Relaxed structures: Ag2InSn

Biaxial strain was applied to Ag2InSn in the (001) plane. Positive strain is tensile. The atoms and the rest of the lattice relaxed, so that the only stress is the imposed one.

Ag2InSn (P4/mmm), +1% biaxial strain in the (001) plane, relaxed in PBEsol (VASP):
{"group": "P4/mmm", "cell": {"a": 4.426, "c": 4.201}, "sites": [["Ag", "2e", 0, 0.5, 0.5], ["In", "1a", 0, 0, 0], ["Sn", "1c", 0.5, 0.5, 0]]}

Ag2InSn (P4/mmm), +2% biaxial strain in the (001) plane, relaxed in PBEsol (VASP):
{"group": "P4/mmm", "cell": {"a": 4.47, "c": 4.139}, "sites": [["Ag", "2e", 0, 0.5, 0.5], ["In", "1a", 0, 0, 0], ["Sn", "1c", 0.5, 0.5, 0]]}

Ag2InSn (P4/mmm), +3% biaxial strain in the (001) plane, relaxed in PBEsol (VASP):
{"group": "P4/mmm", "cell": {"a": 4.514, "c": 4.074}, "sites": [["Ag", "2e", 0, 0.5, 0.5], ["In", "1a", 0, 0, 0], ["Sn", "1c", 0.5, 0.5, 0]]}

Ag2InSn (P4/mmm), +3% biaxial strain in the (001) plane, other dimensions held, relaxed in PBEsol (VASP):
{"group": "P4/mmm", "cell": {"a": 4.514, "c": 4.239}, "sites": [["Ag", "2e", 0, 0.5, 0.5], ["In", "1a", 0, 0, 0], ["Sn", "1c", 0.5, 0.5, 0]]}
